Relaxed structures: PuSi2

In PuSi2, every Pu atom was replaced by Ca, Y, La or Ce. Each began in the structure of PuSi2, and the atoms and the lattice relaxed within its symmetry.

PuSi2 (I41/amd), spin-polarized, not the ground state, relaxed in PBEsol (our DFT code):
{"group": "I4_1/amd", "origin": 2, "cell": {"a": 3.937, "c": 14.004}, "sites": [["Pu", "4a", 0, 0.25, 0.875], ["Si", "8e", 0, 0.25, 0.2925]]}

PuSi2 (I41/amd), spin-polarized, not the ground state, relaxed in LDA (our DFT code):
{"group": "I4_1/amd", "origin": 2, "cell": {"a": 3.898, "c": 13.92}, "sites": [["Pu", "4b", 0, 0.25, 0.375], ["Si", "8e", 0, 0.25, 0.7926]]}

LaSi2 (I41/amd), relaxed in LDA (our DFT code):
{"group": "I4_1/amd", "origin": 2, "cell": {"a": 4.239, "c": 13.755}, "sites": [["La", "4b", 0, 0.25, 0.375], ["Si", "8e", 0, 0.25, 0.7902]]}

CeSi2 (I41/amd), relaxed in LDA (our DFT code):
{"group": "I4_1/amd", "origin": 2, "cell": {"a": 4.022, "c": 13.979}, "sites": [["Ce", "4a", 0, 0.25, 0.875], ["Si", "8e", 0, 0.25, 0.2918]]}

CeSi2 (I41/amd), held on the lattice of PuSi2, relaxed in PBEsol (our DFT code):
{"group": "I4_1/amd", "origin": 2, "cell": {"a": 3.937, "c": 14.004}, "sites": [["Ce", "4b", 0, 0.25, 0.375], ["Si", "8e", 0, 0.25, 0.7924]]}

CeSi2 (I41/amd), held on the lattice of PuSi2, relaxed in LDA (our DFT code):
{"group": "I4_1/amd", "origin": 2, "cell": {"a": 3.898, "c": 13.92}, "sites": [["Ce", "4b", 0, 0.25, 0.375], ["Si", "8e", 0, 0.25, 0.7924]]}

CeSi2 (I41/amd), held on the lattice of PuSi2, relaxed in r2SCAN (VASP):
{"group": "I4_1/amd", "origin": 2, "cell": {"a": 4.088, "c": 13.679}, "sites": [["Ce", "4a", 0, 0.25, 0.875], ["Si", "8e", 0, 0.25, 0.2908]]}
